Relaxed structures: HfSi2C3

In HfSi2C3, one Hf atom in 9 was replaced by La or Lu. All runs used one cell of 54 atoms, in which the atoms and the lattice relaxed.

HfSi2C3 (Imm2), relaxed in r2SCAN:
{"group": "Imm2", "cell": {"a": 3.207, "b": 9.867, "c": 4.557}, "sites": [["C", "2b", 0, 0.5, 0.0526], ["C", "4d", 0, 0.1844, 0.9778], ["Hf", "2a", 0, 0, 0.246], ["Si", "4d", 0, 0.3289, 0.2479]]}

HfSi2C3 (Imm2), relaxed in PBEsol:
{"group": "Imm2", "cell": {"a": 3.198, "b": 9.875, "c": 4.536}, "sites": [["C", "2b", 0, 0.5, 0.0522], ["C", "4d", 0, 0.1842, 0.9784], ["Hf", "2a", 0, 0, 0.2445], ["Si", "4d", 0, 0.329, 0.2482]]}

HfSi2C3 (Imm2), relaxed in r2SCAN+rVV10:
{"group": "Imm2", "cell": {"a": 3.202, "b": 9.856, "c": 4.548}, "sites": [["C", "2b", 0, 0.5, 0.0527], ["C", "4d", 0, 0.1844, 0.9778], ["Hf", "2a", 0, 0, 0.2456], ["Si", "4d", 0, 0.329, 0.248]]}

La substituting for Hf in HfSi2C3 (Imm2), 1 in 9, relaxed in r2SCAN:
{"group": "Imm2", "cell": {"a": 9.648, "b": 9.96, "c": 13.661}, "sites": [["C", "2b", 0, 0.5, 0.3179], ["C", "2b", 0, 0.5, 0.645], ["C", "2b", 0, 0.5, 0.9816], ["C", "4c", 0.1656, 0, 0.4782], ["C", "4c", 0.1677, 0, 0.8189], ["C", "4c", 0.1779, 0, 0.1391], ["C", "4d", 0, 0.1817, 0.674], ["C", "4d", 0, 0.1875, 0.0063], ["C", "4d", 0, 0.208, 0.3504], ["C", "8e", 0.1655, 0.3169, 0.1742], ["C", "8e", 0.1673, 0.3161, 0.8384], ["C", "8e", 0.1679, 0.3126, 0.5091], ["Hf", "2a", 0, 0, 0.5821], ["Hf", "2a", 0, 0, 0.9214], ["Hf", "4c", 0.1656, 0.5, 0.7466], ["Hf", "4c", 0.1661, 0.5, 0.4222], ["Hf", "4c", 0.1679, 0.5, 0.0829], ["La", "2a", 0, 0, 0.2645], ["Si", "4d", 0, 0.3261, 0.5837], ["Si", "4d", 0, 0.3301, 0.9156], ["Si", "4d", 0, 0.335, 0.2517], ["Si", "8e", 0.166, 0.1722, 0.0834], ["Si", "8e", 0.1673, 0.1693, 0.7512], ["Si", "8e", 0.1694, 0.1744, 0.4182]]}

La substituting for Hf in HfSi2C3 (Imm2), 1 in 9, relaxed in PBEsol:
{"group": "Imm2", "cell": {"a": 9.641, "b": 10.095, "c": 13.291}, "sites": [["C", "2b", 0, 0.5, 0.0202], ["C", "2b", 0, 0.5, 0.3706], ["C", "2b", 0, 0.5, 0.6663], ["C", "4c", 0.1661, 0, 0.5241], ["C", "4c", 0.1679, 0, 0.1688], ["C", "4c", 0.178, 0, 0.8792], ["C", "4d", 0, 0.1752, 0.3226], ["C", "4d", 0, 0.1994, 0.9944], ["C", "4d", 0, 0.2012, 0.6528], ["C", "8e", 0.1645, 0.3231, 0.822], ["C", "8e", 0.1675, 0.3216, 0.1674], ["C", "8e", 0.1684, 0.3004, 0.4897], ["Hf", "2a", 0, 0, 0.0623], ["Hf", "2a", 0, 0, 0.4187], ["Hf", "4c", 0.1659, 0.5, 0.2655], ["Hf", "4c", 0.1679, 0.5, 0.9172], ["Hf", "4c", 0.168, 0.5, 0.5584], ["La", "2a", 0, 0, 0.745], ["Si", "4d", 0, 0.3136, 0.4178], ["Si", "4d", 0, 0.3363, 0.0888], ["Si", "4d", 0, 0.3411, 0.7415], ["Si", "8e", 0.1645, 0.1841, 0.9178], ["Si", "8e", 0.1676, 0.1642, 0.2439], ["Si", "8e", 0.1698, 0.1683, 0.5854]]}

La substituting for Hf in HfSi2C3 (Imm2), 1 in 9, relaxed in r2SCAN+rVV10:
{"group": "Imm2", "cell": {"a": 9.632, "b": 9.961, "c": 13.613}, "sites": [["C", "2b", 0, 0.5, 0.3192], ["C", "2b", 0, 0.5, 0.6439], ["C", "2b", 0, 0.5, 0.9815], ["C", "4c", 0.1656, 0, 0.4779], ["C", "4c", 0.1677, 0, 0.8199], ["C", "4c", 0.1778, 0, 0.1377], ["C", "4d", 0, 0.1812, 0.6743], ["C", "4d", 0, 0.1887, 0.0061], ["C", "4d", 0, 0.2075, 0.3502], ["C", "8e", 0.1654, 0.3173, 0.1745], ["C", "8e", 0.1674, 0.3166, 0.838], ["C", "8e", 0.1679, 0.3113, 0.5092], ["Hf", "2a", 0, 0, 0.5822], ["Hf", "2a", 0, 0, 0.9227], ["Hf", "4c", 0.1657, 0.5, 0.7458], ["Hf", "4c", 0.1663, 0.5, 0.4238], ["Hf", "4c", 0.1679, 0.5, 0.083], ["La", "2a", 0, 0, 0.2638], ["Si", "4d", 0, 0.3252, 0.5836], ["Si", "4d", 0, 0.3307, 0.9153], ["Si", "4d", 0, 0.3355, 0.2522], ["Si", "8e", 0.1658, 0.1731, 0.0832], ["Si", "8e", 0.1673, 0.1689, 0.7516], ["Si", "8e", 0.1694, 0.1738, 0.4179]]}

Lu substituting for Hf in HfSi2C3 (Imm2), 1 in 9, spin-polarized, relaxed in r2SCAN:
{"group": "Imm2", "cell": {"a": 9.635, "b": 9.915, "c": 13.627}, "sites": [["C", "2b", 0, 0.5, 0.0186], ["C", "2b", 0, 0.5, 0.3519], ["C", "2b", 0, 0.5, 0.6842], ["C", "4c", 0.1661, 0, 0.5211], ["C", "4c", 0.167, 0, 0.1834], ["C", "4c", 0.1704, 0, 0.8521], ["C", "4d", 0, 0.1828, 0.3268], ["C", "4d", 0, 0.1849, 0.9927], ["C", "4d", 0, 0.1991, 0.6541], ["C", "8e", 0.1663, 0.3144, 0.1603], ["C", "8e", 0.1665, 0.3166, 0.8266], ["C", "8e", 0.1675, 0.3152, 0.4919], ["Hf", "2a", 0, 0, 0.0807], ["Hf", "2a", 0, 0, 0.4177], ["Hf", "4c", 0.1663, 0.5, 0.581], ["Hf", "4c", 0.1666, 0.5, 0.2495], ["Hf", "4c", 0.1675, 0.5, 0.917], ["Lu", "2a", 0, 0, 0.7379], ["Si", "4d", 0, 0.3282, 0.0833], ["Si", "4d", 0, 0.3285, 0.4161], ["Si", "4d", 0, 0.3323, 0.7501], ["Si", "8e", 0.1656, 0.1697, 0.9151], ["Si", "8e", 0.1668, 0.1698, 0.2496], ["Si", "8e", 0.1689, 0.1733, 0.5828]]}

Lu substituting for Hf in HfSi2C3 (Imm2), 1 in 9, spin-polarized, relaxed in PBEsol:
{"group": "Imm2", "cell": {"a": 9.61, "b": 9.937, "c": 13.541}, "sites": [["C", "2b", 0, 0.5, 0.0185], ["C", "2b", 0, 0.5, 0.3522], ["C", "2b", 0, 0.5, 0.6832], ["C", "4c", 0.1662, 0, 0.5208], ["C", "4c", 0.167, 0, 0.1826], ["C", "4c", 0.1708, 0, 0.8532], ["C", "4d", 0, 0.1825, 0.3269], ["C", "4d", 0, 0.1856, 0.993], ["C", "4d", 0, 0.1973, 0.6549], ["C", "8e", 0.1664, 0.3148, 0.1607], ["C", "8e", 0.1664, 0.3169, 0.8266], ["C", "8e", 0.1676, 0.3146, 0.4921], ["Hf", "2a", 0, 0, 0.0794], ["Hf", "2a", 0, 0, 0.417], ["Hf", "4c", 0.1664, 0.5, 0.5794], ["Hf", "4c", 0.1668, 0.5, 0.2491], ["Hf", "4c", 0.1675, 0.5, 0.9163], ["Lu", "2a", 0, 0, 0.7388], ["Si", "4d", 0, 0.3281, 0.4163], ["Si", "4d", 0, 0.3287, 0.0836], ["Si", "4d", 0, 0.3322, 0.7495], ["Si", "8e", 0.1657, 0.1704, 0.9154], ["Si", "8e", 0.1668, 0.1695, 0.2495], ["Si", "8e", 0.1681, 0.1728, 0.5832]]}

Lu substituting for Hf in HfSi2C3 (Imm2), 1 in 9, spin-polarized, relaxed in r2SCAN+rVV10:
{"group": "Imm2", "cell": {"a": 9.62, "b": 9.909, "c": 13.593}, "sites": [["C", "2b", 0, 0.5, 0.3159], ["C", "2b", 0, 0.5, 0.6481], ["C", "2b", 0, 0.5, 0.9812], ["C", "4c", 0.1661, 0, 0.4784], ["C", "4c", 0.167, 0, 0.8167], ["C", "4c", 0.1701, 0, 0.1482], ["C", "4d", 0, 0.1826, 0.6731], ["C", "4d", 0, 0.185, 0.0074], ["C", "4d", 0, 0.1995, 0.3458], ["C", "8e", 0.1663, 0.3142, 0.8396], ["C", "8e", 0.1665, 0.3168, 0.1733], ["C", "8e", 0.1676, 0.3151, 0.5082], ["Hf", "2a", 0, 0, 0.5822], ["Hf", "2a", 0, 0, 0.9195], ["Hf", "4c", 0.1663, 0.5, 0.4193], ["Hf", "4c", 0.1666, 0.5, 0.7508], ["Hf", "4c", 0.1676, 0.5, 0.0829], ["Lu", "2a", 0, 0, 0.2631], ["Si", "4d", 0, 0.3281, 0.9166], ["Si", "4d", 0, 0.3285, 0.5839], ["Si", "4d", 0, 0.3325, 0.2498], ["Si", "8e", 0.1655, 0.1697, 0.0851], ["Si", "8e", 0.1668, 0.1696, 0.7503], ["Si", "8e", 0.169, 0.1735, 0.4171]]}
